Relaxed structures: Pt

In pure Pt, every Pt atom was replaced by Ni, Cu, Rh or Ir. Each began in the structure of Pt, and the atoms and the lattice relaxed within its symmetry.

Cu (Fm-3m), relaxed in PBE (Quantum ESPRESSO):
{"group": "Fm-3m", "cell": {"a": 3.619}, "sites": [["Cu", "4a", 0, 0, 0]]}
